Relaxed structures: AuPb2Sn2

Films of AuPb2Sn2 with (100) faces were cut to different thicknesses. Each has the bulk's composition, and bare surfaces. Indices refer to the conventional cell of the ordered crystal (Aea2). The in-plane lattice was held at the bulk's, and all atoms relaxed.

The (100) surface of AuPb2Sn2 (Aea2), 6.9 Å film, relaxed in PBE (VASP):
10
Lattice="6.8907 0.0018 0 -3.3784 5.9266 0 0 0 18.9146" pbc="T T F"
Pb 3.37 3.524 6.494
Sn 0.628 2.482 7.425
Au 3.275 5.895 8.033
Sn -1.215 4.525 8.541
Pb 4.061 1.121 8.681
Pb 2.372 4.084 10.233
Sn 0.474 1.561 10.373
Au 4.965 2.932 10.882
Sn -1.061 5.445 11.489
Pb 5.059 0.561 12.42

The (100) surface of AuPb2Sn2 (Aea2), 10.4 Å film, relaxed in PBE (VASP):
15
Lattice="6.8907 0.0018 0 -3.3784 5.9266 0 0 0 22.3867" pbc="T T F"
Pb 3.556 3.437 6.491
Sn 0.497 2.605 7.072
Au 0.136 0.013 7.88
Pb 4.271 1.153 8.686
Sn -1.063 4.413 8.902
Pb 2.434 3.967 9.802
Sn 0.404 1.609 10.216
Au 4.909 2.798 11.193
Sn -1.788 5.454 12.171
Pb 4.654 0.073 12.585
Sn -0.123 2.764 13.485
Pb 3.168 3.088 13.701
Au 0.08 0.11 14.507
Sn -0.884 5.027 15.315
Pb 4.769 1.309 15.895

The (100) surface of AuPb2Sn2 (Aea2), 13.9 Å film, relaxed in PBE (VASP):
20
Lattice="6.8907 0.0018 0 -3.3784 5.9266 0 0 0 25.8589" pbc="T T F"
Pb 3.652 3.566 6.525
Sn 0.582 2.69 7.185
Au 0.159 0.098 7.941
Pb 4.317 1.228 8.701
Sn -1.01 4.527 8.965
Pb 2.501 3.984 9.821
Sn 0.467 1.628 10.299
Au 5.002 2.903 11.215
Pb 4.657 0.058 12.297
Sn -1.911 5.519 12.32
Sn -0.222 2.556 13.539
Pb 2.968 3.021 13.562
Au 3.313 5.867 14.644
Sn -1.222 4.592 15.559
Pb 4.19 1.021 16.038
Sn 0.679 1.564 16.894
Pb 2.627 4.191 17.158
Au -1.531 3.061 17.918
Sn -1.107 5.653 18.674
Pb 5.341 0.603 19.334
